Relaxed structures: BaCaZn

Films of BaCaZn were cut with (100) or (110) faces. Each has the bulk's composition, and bare surfaces. Indices refer to the conventional cell of the ordered crystal (I4mm). The in-plane lattice was held at the bulk's, and all atoms relaxed.

BaCaZn (I4mm), relaxed in r2SCAN (our DFT code):
{"group": "I4mm", "cell": {"a": 3.927, "c": 14.111}, "sites": [["Ba", "2a", 0, 0, 0.9959], ["Ca", "2a", 0, 0, 0.7354], ["Zn", "2a", 0, 0, 0.3444]]}

BaCaZn (I4mm), relaxed in PBEsol (our DFT code):
{"group": "I4mm", "cell": {"a": 3.858, "c": 13.696}, "sites": [["Ba", "2a", 0, 0, 0.9974], ["Ca", "2a", 0, 0, 0.7331], ["Zn", "2a", 0, 0, 0.3452]]}

BaCaZn (I4mm), relaxed in r2SCAN+SOC (our DFT code):
{"group": "I4mm", "cell": {"a": 3.926, "c": 14.111}, "sites": [["Ba", "2a", 0, 0, 0.9959], ["Ca", "2a", 0, 0, 0.7354], ["Zn", "2a", 0, 0, 0.3444]]}

BaCaZn (I4mm), relaxed in LDA (SIESTA):
{"group": "I4mm", "cell": {"a": 3.781, "c": 13.113}, "sites": [["Ba", "2a", 0, 0, 0.9996], ["Ca", "2a", 0, 0, 0.7306], ["Zn", "2a", 0, 0, 0.3455]]}

The (100) surface of BaCaZn (I4mm), 13.5 Å film, relaxed in r2SCAN (our DFT code):
21
Lattice="14.1126 0 0 0 3.9269 0 0 0 24.5749" pbc="T T F"
Ba 7.437 1.963 6.37
Ca 3.509 1.963 6.523
Zn 11.108 1.963 6.7
Ba 13.865 0 8.053
Zn 5.174 0 8.179
Ca 10.229 0 8.782
Ca 3.288 1.963 10.182
Zn 12.171 1.963 10.326
Ba 6.948 1.963 10.356
Ba 0.125 0 12.287
Zn 4.586 0 12.287
Ca 10.548 0 12.287
Ba 6.948 1.963 14.219
Zn 12.171 1.963 14.249
Ca 3.288 1.963 14.393
Ca 10.229 0 15.793
Zn 5.174 0 16.396
Ba 13.865 0 16.522
Zn 11.108 1.963 17.875
Ca 3.509 1.963 18.052
Ba 7.437 1.963 18.205

The (100) surface of BaCaZn (I4mm), 13.5 Å film, relaxed in PBEsol (our DFT code):
21
Lattice="13.696 0 0 0 3.8583 0 0 0 24.5749" pbc="T T F"
Ba 7.219 1.929 6.462
Ca 3.37 1.929 6.585
Zn 10.849 1.929 6.779
Ba 13.481 0 8.137
Zn 5.015 0 8.258
Ca 9.894 0 8.825
Ca 3.157 1.929 10.191
Ba 6.751 1.929 10.395
Zn 11.813 1.929 10.361
Ba 0.138 0 12.287
Zn 4.476 0 12.287
Ca 10.203 0 12.287
Ba 6.751 1.929 14.18
Zn 11.813 1.929 14.214
Ca 3.157 1.929 14.384
Ca 9.894 0 15.75
Zn 5.015 0 16.317
Ba 13.481 0 16.438
Zn 10.849 1.929 17.796
Ca 3.37 1.929 17.99
Ba 7.219 1.929 18.113

The (100) surface of BaCaZn (I4mm), 13.5 Å film, relaxed in r2SCAN+SOC (our DFT code):
21
Lattice="14.1113 0 0 0 3.9262 0 0 0 24.5749" pbc="T T F"
Ba 7.436 1.963 6.37
Ca 3.509 1.963 6.523
Zn 11.107 1.963 6.701
Ba 13.864 0 8.053
Zn 5.174 0 8.18
Ca 10.228 0 8.782
Ca 3.287 1.963 10.182
Zn 12.17 1.963 10.326
Ba 6.947 1.963 10.356
Ba 0.125 0 12.287
Zn 4.586 0 12.287
Ca 10.547 0 12.287
Ba 6.947 1.963 14.219
Zn 12.17 1.963 14.248
Ca 3.287 1.963 14.393
Ca 10.228 0 15.793
Zn 5.174 0 16.395
Ba 13.864 0 16.522
Zn 11.107 1.963 17.874
Ca 3.509 1.963 18.052
Ba 7.436 1.963 18.205

The (100) surface of BaCaZn (I4mm), 13.5 Å film, relaxed in LDA (SIESTA):
21
Lattice="13.1122 0 0 0 3.7808 0 0 0 24.5749" pbc="T T F"
Ba 6.91 1.89 6.597
Ca 3.25 1.89 6.682
Zn 10.353 1.89 6.903
Ba 12.943 0 8.169
Zn 4.808 0 8.389
Ca 9.437 0 8.934
Ca 2.957 1.89 10.177
Zn 11.377 1.89 10.376
Ba 6.46 1.89 10.486
Ba 0.212 0 12.287
Zn 4.179 0 12.287
Ca 9.804 0 12.287
Ba 6.46 1.89 14.089
Zn 11.377 1.89 14.199
Ca 2.957 1.89 14.398
Ca 9.437 0 15.641
Zn 4.808 0 16.186
Ba 12.943 0 16.406
Zn 10.353 1.89 17.672
Ca 3.25 1.89 17.893
Ba 6.91 1.89 17.978

The (110) surface of BaCaZn (I4mm), 13.6 Å film, relaxed in r2SCAN (our DFT code):
15
Lattice="7.5829 0.0321 0 -2.0554 5.1591 0 0 0 23.913" pbc="T T F"
Ba -0.949 2.611 6.127
Zn 2.087 0.832 6.608
Ca 2.541 4.001 6.651
Zn 0.884 3.341 9.111
Ba 0.041 0.016 9.155
Ca 3.503 1.396 9.263
Zn 2.024 0.806 11.956
Ba 6.552 2.61 11.956
Ca 2.385 3.939 11.956
Ca 3.503 1.396 14.65
Ba 0.041 0.016 14.758
Zn 0.884 3.341 14.802
Zn 2.087 0.832 17.305
Ca 2.541 4.001 17.262
Ba -0.949 2.611 17.786

The (110) surface of BaCaZn (I4mm), 13.6 Å film, relaxed in PBEsol (our DFT code):
15
Lattice="7.3714 0.0001 0 -2.0195 5.0689 0 0 0 23.913" pbc="T T F"
Ba -0.947 2.559 6.252
Zn 1.996 0.795 6.704
Ca 2.477 3.923 6.703
Ba 0.015 0.006 9.222
Zn 0.849 3.275 9.151
Ca 3.43 1.367 9.296
Zn 1.947 0.776 11.956
Ba -1.01 2.534 11.956
Ca 2.34 3.869 11.956
Ca 3.43 1.367 14.617
Ba 0.015 0.006 14.691
Zn 0.849 3.275 14.762
Zn 1.996 0.795 17.209
Ca 2.477 3.923 17.21
Ba -0.947 2.559 17.661

The (110) surface of BaCaZn (I4mm), 13.6 Å film, relaxed in r2SCAN+SOC (our DFT code):
15
Lattice="7.5821 0.0324 0 -2.0551 5.1581 0 0 0 23.913" pbc="T T F"
Ba -0.949 2.61 6.127
Zn 2.087 0.831 6.609
Ca 2.541 4.001 6.651
Zn 0.884 3.341 9.112
Ba 0.041 0.016 9.155
Ca 3.503 1.396 9.263
Zn 2.024 0.806 11.956
Ba 6.551 2.61 11.956
Ca 2.385 3.939 11.956
Ca 3.503 1.396 14.65
Ba 0.041 0.016 14.758
Zn 0.884 3.341 14.801
Zn 2.087 0.831 17.304
Ca 2.541 4.001 17.262
Ba -0.949 2.61 17.786

The (110) surface of BaCaZn (I4mm), 13.6 Å film, relaxed in LDA (SIESTA):
15
Lattice="7.08 -0.0571 0 -1.979 4.9672 0 0 0 23.913" pbc="T T F"
Ba -0.976 2.489 6.411
Zn 1.915 0.763 6.769
Ca 2.364 3.82 6.801
Zn 0.788 3.192 9.203
Ba 0.001 0 9.303
Ca 3.326 1.325 9.331
Zn 1.87 0.745 11.956
Ba 6.063 2.416 11.956
Ca 2.238 3.77 11.956
Ba 0.001 0 14.609
Ca 3.326 1.325 14.582
Zn 0.788 3.192 14.71
Zn 1.915 0.763 17.144
Ca 2.364 3.82 17.112
Ba -0.976 2.489 17.502
